Relaxed structures from a DFT study of As on Si's site in Si2ON2 (Cmc21)

They can include metastable forms and reference structures, such as a clean host or a free molecule. Learned potentials proposed many of the starting structures, and made any amorphous part.

A periodic cell (AsN32O16Si31, charge -2, net moment 1 μB), relaxed in DD-RSH-CAM:
80
Lattice="8.8846 -5.5009 0 -8.8846 -5.5009 0 0 -5.5009 -9.712" pbc="T T T"
Si -2.904 -12.954 -9.7
O 4.434 -12.554 -9.666
Si -1.614 -10.191 -9.701
O -4.486 -12.64 -9.524
Si 7.415 -10.264 -9.545
O -0.024 -9.932 -9.533
N -2.495 -14.434 -8.958
N 6.836 -11.77 -8.96
N -7.036 -11.675 -9.007
N 1.977 -11.668 -8.972
N -2.525 -8.955 -8.952
N 2.43 -8.901 -8.983
N 2.677 -14.396 -8.932
N -2.002 -11.688 -8.939
O 8.408 -10.275 -8.195
Si -1.394 -6.118 -7.368
Si -1.568 -11.808 -7.282
Si 1.599 -11.823 -7.308
Si -5.942 -9.053 -7.313
Si 6.019 -9.065 -7.276
Si -2.818 -8.998 -7.25
Si 2.858 -9.031 -7.326
Si 1.55 -6.269 -7.311
O 0.015 -12.071 -7.103
O 4.427 -9.28 -7.129
O -4.378 -9.296 -6.942
O 0.057 -6.713 -6.871
N 1.991 -10.308 -6.558
N 2.508 -7.53 -6.572
N -2.444 -13.063 -6.506
N 2.483 -13.067 -6.53
N -6.845 -10.312 -6.529
N -1.94 -10.308 -6.519
N -2.365 -7.52 -6.534
N 6.726 -10.352 -6.409
Si -1.548 -10.169 -4.854
Si 1.614 -10.187 -4.891
Si -5.969 -7.451 -4.894
Si -2.805 -7.418 -4.898
Si 2.88 -7.416 -4.903
Si 1.582 -4.681 -4.891
Si 6.037 -7.413 -4.846
Si -1.6 -4.682 -4.841
O 0.038 -9.95 -4.656
O -4.397 -7.2 -4.669
O 4.456 -7.156 -4.66
O -0.002 -4.425 -4.693
N 2.026 -11.693 -4.162
N -1.992 -11.644 -4.073
N -6.408 -8.933 -4.107
N -2.396 -8.903 -4.071
N 2.488 -8.913 -4.141
N 6.454 -8.895 -4.069
N -1.983 -6.162 -4.054
N 1.986 -6.175 -4.107
Si 2.865 -9.076 -2.46
Si -7.288 -6.354 -2.516
O 0.022 -12.157 -2.354
Si -2.812 -9.087 -2.402
Si -1.59 -6.318 -2.409
Si 1.576 -6.328 -2.445
Si 7.333 -6.302 -2.407
Si -2.855 -3.553 -2.427
Si 2.897 -3.586 -2.449
O 4.45 -9.299 -2.258
O -4.408 -9.353 -2.249
O -0.006 -6.561 -2.225
N 2.005 -10.381 -1.805
N -6.414 -7.595 -1.707
N 2.419 -7.604 -1.681
N 6.457 -7.584 -1.667
N -2.006 -4.829 -1.65
N 1.99 -4.833 -1.681
N -1.906 -10.316 -1.606
N -2.465 -7.576 -1.644
As 1.081 -10.154 -0.181
Si 2.879 -7.453 -0.009
Si 1.563 -4.681 -0.02
Si -2.907 -1.956 -0.02
Si 2.811 -1.887 -0.036

A periodic cell (AsN32O16Si31, charge -3), relaxed in DD-RSH-CAM:
80
Lattice="8.8846 -5.5009 0 -8.8846 -5.5009 0 0 -5.5009 -9.712" pbc="T T T"
Si -2.909 -12.994 -9.708
Si 3 -12.897 -9.707
Si -1.651 -10.202 -9.699
Si 7.511 -10.309 -9.587
O -4.498 -12.673 -9.534
O -0.054 -9.953 -9.527
N -2.466 -14.473 -8.981
N -7.08 -11.665 -9.009
N 2.003 -11.655 -8.962
N -2.575 -8.961 -8.953
N 2.399 -8.888 -8.979
N -1.955 -6.317 -8.974
N -2.016 -11.712 -8.947
N -5.778 -8.781 -8.878
O 8.403 -10.28 -8.105
Si -1.356 -6.122 -7.369
Si -1.553 -11.835 -7.297
Si 1.62 -11.821 -7.303
Si 6.026 -9.098 -7.306
Si -5.835 -9.02 -7.29
Si 2.849 -9.015 -7.328
Si 1.548 -6.236 -7.316
O 4.422 -9.272 -7.163
Si -2.812 -9.013 -7.236
O 0.032 -12.091 -7.122
O 0.079 -6.714 -6.816
O -4.323 -9.332 -6.748
N 2.514 -7.511 -6.572
N -2.432 -13.096 -6.524
N 2.499 -13.049 -6.504
N -6.821 -10.28 -6.541
N -1.904 -10.328 -6.541
N 1.985 -10.293 -6.549
N -2.348 -7.534 -6.534
N 6.684 -10.391 -6.41
Si -1.557 -10.193 -4.866
Si 1.605 -10.173 -4.879
Si -5.977 -7.431 -4.872
Si -2.811 -7.437 -4.905
Si 2.87 -7.406 -4.9
Si 6.03 -7.448 -4.869
Si -1.614 -4.709 -4.853
Si 1.582 -4.663 -4.909
O 0.024 -9.96 -4.651
O 4.454 -7.177 -4.674
O -0.014 -4.434 -4.723
O -4.399 -7.192 -4.648
N -2 -11.679 -4.11
N 2.024 -11.671 -4.142
N -6.444 -8.909 -4.096
N -2.42 -8.931 -4.088
N 2.46 -8.891 -4.125
N 6.428 -8.931 -4.079
N -1.977 -6.189 -4.056
N 1.992 -6.152 -4.103
Si -7.337 -6.323 -2.5
O -0.015 -12.184 -2.384
Si -2.843 -9.121 -2.418
Si 2.818 -9.067 -2.427
Si -1.594 -6.346 -2.41
Si 1.584 -6.319 -2.434
Si 7.295 -6.333 -2.436
Si -2.889 -3.59 -2.435
Si 2.857 -3.556 -2.439
O -4.449 -9.32 -2.264
O 4.411 -9.338 -2.267
O -0.003 -6.567 -2.228
N 1.871 -10.33 -1.811
N -1.99 -10.374 -1.651
N -6.444 -7.561 -1.698
N -2.467 -7.609 -1.656
N 2.444 -7.574 -1.661
N 6.461 -7.637 -1.686
N -2.034 -4.863 -1.651
N 1.96 -4.811 -1.674
As 0.976 -10.061 -0.128
O 4.51 -6.82 -0.097
Si 1.544 -4.679 -0.006
Si -2.896 -1.934 -0.039
Si 2.777 -1.863 -0.025

A periodic cell (AsN32O16Si31, charge -4, net moment 1 μB), relaxed in DD-RSH-CAM:
80
Lattice="8.8846 -5.5009 0 -8.8846 -5.5009 0 0 -5.5009 -9.712" pbc="T T T"
Si 3.021 -12.915 -9.693
O 4.564 -12.41 -9.672
Si -1.587 -10.243 -9.696
Si 1.614 -10.177 -9.698
Si 2.792 -7.348 -9.69
O -4.49 -12.535 -9.62
Si 7.366 -10.205 -9.62
O 0.003 -9.967 -9.508
N 6.152 -8.999 -9.125
N -1.966 -11.761 -8.963
N 2.059 -11.658 -8.959
N -2.51 -8.997 -8.953
N 2.53 -8.942 -8.979
N -1.871 -6.305 -8.994
N -5.928 -8.826 -8.905
N 1.87 -6.262 -8.934
O 7.882 -9.922 -7.947
Si 6.223 -9.212 -7.382
Si -1.5 -11.889 -7.311
Si 1.684 -11.812 -7.299
Si -5.872 -9.052 -7.308
Si 2.966 -9.019 -7.311
Si 1.595 -6.268 -7.34
Si -1.45 -6.118 -7.323
Si -2.797 -9.074 -7.248
O 0.094 -12.054 -7.136
O 4.535 -9.199 -7.118
O 0.054 -6.534 -6.877
O -4.33 -9.353 -6.831
N -2.282 -13.197 -6.534
N 2.521 -13.059 -6.492
N -1.913 -10.396 -6.547
N -6.819 -10.29 -6.527
N 2.078 -10.308 -6.526
N -2.322 -7.607 -6.538
N 2.482 -7.558 -6.522
N -2.387 -5.052 -6.28
Si -1.542 -10.242 -4.878
Si 1.642 -10.165 -4.868
Si -2.804 -7.472 -4.908
Si 6.074 -7.521 -4.91
Si 2.901 -7.407 -4.895
Si 1.569 -4.667 -4.91
Si -5.986 -7.422 -4.846
Si -1.644 -4.78 -4.822
O 0.042 -9.968 -4.695
O 4.501 -7.19 -4.726
O -0.039 -4.466 -4.738
O -4.393 -7.226 -4.643
N -1.961 -11.744 -4.134
N 2.044 -11.645 -4.075
N -2.427 -8.985 -4.113
N 6.422 -8.981 -4.051
N -6.492 -8.889 -4.085
N 2.49 -8.88 -4.108
N 2.032 -6.138 -4.097
N -1.938 -6.265 -4.03
Si -2.87 -9.135 -2.443
Si 2.821 -9.042 -2.417
Si -1.541 -6.388 -2.399
Si 7.262 -6.367 -2.444
Si -7.369 -6.256 -2.414
Si 1.64 -6.29 -2.429
Si -2.899 -3.642 -2.413
Si 2.827 -3.501 -2.43
O -0.041 -12.15 -2.312
O -4.477 -9.272 -2.306
O 4.398 -9.423 -2.232
O 0.055 -6.561 -2.228
N 1.699 -10.177 -1.816
N -2.098 -10.435 -1.685
N 6.448 -7.677 -1.68
N -2.449 -7.631 -1.688
N -6.462 -7.519 -1.673
N 2.579 -7.506 -1.689
N 1.974 -4.783 -1.666
N -1.996 -4.897 -1.645
As 0.623 -9.398 -0.402
Si -2.957 -7.476 -0.047
Si -2.822 -1.963 -0.016

A periodic cell (AsN32O16Si31, charge -5), relaxed in DD-RSH-CAM:
80
Lattice="8.8846 -5.5009 0 -8.8846 -5.5009 0 0 -5.5009 -9.712" pbc="T T T"
Si 3.047 -12.92 -9.702
O -4.474 -12.512 -9.667
Si -1.586 -10.232 -9.696
Si 1.625 -10.203 -9.698
Si 7.364 -10.127 -9.657
Si 2.829 -7.392 -9.702
O 0.012 -9.973 -9.507
N 6.059 -9.006 -9.13
N -1.97 -11.753 -8.966
N 6.995 -11.752 -8.996
N 2.057 -11.685 -8.956
N -2.497 -8.969 -8.954
N 2.567 -8.989 -8.985
N -5.742 -8.809 -8.893
N 1.938 -6.348 -8.902
O 7.811 -9.847 -7.914
Si 6.195 -9.203 -7.389
Si -1.501 -11.888 -7.317
Si 1.682 -11.832 -7.3
Si -5.828 -9.063 -7.31
Si 2.948 -9.027 -7.302
Si 1.6 -6.273 -7.345
Si -1.463 -6.064 -7.34
Si -2.786 -9.061 -7.249
O 0.09 -12.069 -7.13
O 4.513 -9.181 -7.072
O 0.043 -6.476 -6.897
O -4.302 -9.37 -6.776
N -1.89 -10.384 -6.56
N -2.306 -13.18 -6.539
N 2.52 -13.078 -6.494
N -6.793 -10.299 -6.531
N 2.07 -10.327 -6.522
N -2.318 -7.591 -6.545
N 2.437 -7.583 -6.498
N 6.46 -10.548 -6.268
Si -1.538 -10.239 -4.885
Si 1.644 -10.18 -4.857
Si -2.806 -7.463 -4.919
Si 6.063 -7.514 -4.914
Si 2.888 -7.426 -4.885
Si 1.568 -4.679 -4.923
Si -5.993 -7.434 -4.847
Si -1.655 -4.773 -4.826
O -0.044 -4.468 -4.759
O 0.044 -9.97 -4.695
O 4.489 -7.188 -4.726
O -4.398 -7.23 -4.649
N -1.963 -11.741 -4.146
N 2.039 -11.664 -4.076
N -2.424 -8.977 -4.13
N -6.498 -8.905 -4.092
N 2.494 -8.896 -4.1
N 2.02 -6.148 -4.098
N 6.423 -8.97 -4.049
N -1.946 -6.258 -4.03
Si -2.871 -9.133 -2.46
Si 7.269 -6.36 -2.451
Si 2.799 -9.066 -2.395
Si -1.546 -6.388 -2.399
Si 1.635 -6.308 -2.427
Si -7.363 -6.246 -2.394
Si -2.901 -3.631 -2.407
Si 2.821 -3.517 -2.438
O -0.039 -12.164 -2.331
O -4.481 -9.28 -2.336
O 4.4 -9.412 -2.233
O 0.048 -6.547 -2.243
N 1.7 -10.187 -1.81
N -2.116 -10.436 -1.715
N 6.461 -7.672 -1.679
N -2.466 -7.626 -1.707
N -6.465 -7.544 -1.678
N 2.576 -7.515 -1.69
N 1.978 -4.801 -1.667
N -1.995 -4.891 -1.645
As 0.604 -9.461 -0.185
Si -2.95 -7.482 -0.058
O 4.571 -6.842 -0.024
Si -2.821 -1.921 -0.019

A periodic cell (AsN32O16Si31, charge -3), relaxed in r2SCAN:
80
Lattice="8.8846 -5.5009 0 -8.8846 -5.5009 0 0 -5.5009 -9.712" pbc="T T T"
Si -2.91 -12.991 -9.71
Si 3.011 -12.893 -9.711
Si -1.649 -10.193 -9.7
Si 7.532 -10.297 -9.598
O -4.493 -12.607 -9.494
O -0.054 -9.889 -9.485
N -2.492 -14.487 -8.994
N -7.106 -11.659 -9.021
N -1.979 -11.723 -8.961
N 1.97 -11.672 -8.979
N -2.607 -8.967 -8.964
N 2.428 -8.887 -9.001
N -1.904 -6.329 -8.988
N -5.721 -8.802 -8.904
O 8.432 -10.243 -8.075
Si -1.357 -6.138 -7.361
Si -1.548 -11.849 -7.299
Si 1.617 -11.831 -7.307
Si 6.015 -9.113 -7.31
Si -5.821 -9.034 -7.303
Si 2.838 -9.016 -7.338
Si 1.538 -6.234 -7.323
Si -2.815 -9.027 -7.242
O 0.034 -12.169 -7.082
O 4.408 -9.337 -7.134
O 0.075 -6.756 -6.788
O -4.32 -9.403 -6.716
N -6.84 -10.269 -6.557
N -1.863 -10.323 -6.558
N 1.94 -10.282 -6.568
N 2.539 -7.495 -6.591
N -2.469 -13.094 -6.539
N 2.544 -13.04 -6.527
N -2.379 -7.531 -6.549
N 6.677 -10.407 -6.409
Si -1.554 -10.185 -4.87
Si 1.6 -10.162 -4.885
Si -5.975 -7.422 -4.877
Si -2.814 -7.43 -4.906
Si 2.872 -7.391 -4.908
Si 6.024 -7.441 -4.872
Si -1.619 -4.704 -4.853
Si 1.579 -4.652 -4.917
O -0.019 -4.367 -4.7
O 0.023 -9.883 -4.609
O -4.399 -7.126 -4.608
O 4.452 -7.098 -4.635
N 1.981 -11.679 -4.16
N -1.959 -11.692 -4.127
N -6.414 -8.913 -4.109
N -2.458 -8.941 -4.102
N 2.502 -8.898 -4.146
N 6.39 -8.938 -4.089
N -1.935 -6.202 -4.065
N 1.953 -6.157 -4.117
Si -7.343 -6.325 -2.5
Si -2.849 -9.134 -2.421
Si 2.824 -9.077 -2.436
Si -1.588 -6.361 -2.408
Si 1.583 -6.329 -2.438
Si 7.296 -6.346 -2.439
Si -2.894 -3.602 -2.435
Si 2.857 -3.561 -2.442
O -0.016 -12.256 -2.336
O -4.454 -9.392 -2.227
O 4.41 -9.418 -2.232
O 0.001 -6.645 -2.181
N 1.834 -10.312 -1.828
N -1.963 -10.373 -1.664
N -2.504 -7.606 -1.669
N 2.488 -7.568 -1.677
N 6.417 -7.629 -1.696
N -6.405 -7.545 -1.716
N -1.994 -4.856 -1.664
N 1.921 -4.802 -1.69
As 0.96 -9.993 -0.112
O 4.511 -6.736 -0.054
Si 1.541 -4.673 -0.012
Si -2.903 -1.921 -0.035
Si 2.78 -1.84 -0.032
